Sc5In (P-62m)

Sc5In was derived from Zr5In (P-62m) by replacing Zr by Sc.

How was it computed?
The geometry is from PBEsol (420 eV cutoff) under symmetry constraints. Values from the hybrid HSE06 follow a separate relaxation.

Computing times, on virtual CPUs of a shared AMD EPYC server
Method | k-points | One run
PBEsol | 9×9×8 | 45 s on 1 CPU
r2SCAN | 9×9×8 | 77 s on 1 CPU
HSE06 | 7×7×7 | 68 s on 6 CPUs
One run is the wall time to compute the 6-atom cell from scratch, at fixed geometry with those k-points, plus any analysis of its bands, orbitals and charges, which differs between methods.

The plasma energy is the unscreened one, from the bands' slopes on the Fermi surface, which was sampled on a fine grid of its own, and not on the k-mesh. It is not the plasmon's energy, which is shifted by transitions between bands. Among metals that have been measured, Drude fits to optical data mostly come within 10% of such values for simple and noble metals. They are up to about 40% lower for transition metals and their compounds, and lower still for strongly correlated ones. The mean over directions is a root mean square, and can be far from the value in any one direction: here the values in the basal plane and along c differ by a factor of up to 1.5. The resistivity is only the part that phonons cause in a perfect, ordered crystal, by the Boltzmann equation with harmonic phonons and no thermal expansion. In tests, half of 74 compounds measured 1.1 to 2 times r2SCAN's value, or 1.2 to 2.1 times PBEsol's, in part from their defects. A quarter measured more, carbides often several times as much, and a few about a third less than was computed. With a mean free path under about 3 nm a real metal's resistivity begins to saturate. That is left out, and may be why PBEsol puts titanium's and vanadium's about 25% high. Vanadium's is 60% high in r2SCAN, which makes its coupling too strong. The mean over directions is the inverse of the mean conductivity, and is near a polycrystal's value. HSE06 tends to make a metal's bands too wide and its moments too large, so a GGA is often nearer to measurement.

What does the calculation predict?
Property | Method and value
Formation energy (eV/atom) | PBEsol gives −0.149, HSE06 gives −0.150
Volume per atom (Å³) | PBEsol gives 22.93, HSE06 gives 24.15
Resistivity from phonons at 300 K (mean over directions), in μΩ cm | PBEsol gives 128
Drude plasma energy (mean over directions), in eV | PBEsol gives 2.31

It has no band gap in PBEsol, and the states at the Fermi level are mainly Sc d. It has none in HSE06 either.

What is known of its stability?
At 0 K, PBEsol finds no imaginary vibration in a supercell of 48 atoms.

Where are the atoms?
Hexagonal, P-62m (No. 189), with a = 5.583 Å, c = 5.097 Å
Sc 2c (1/3, 2/3, 0), 3g (0, 0.3207, 1/2)
In 1a (0, 0, 0)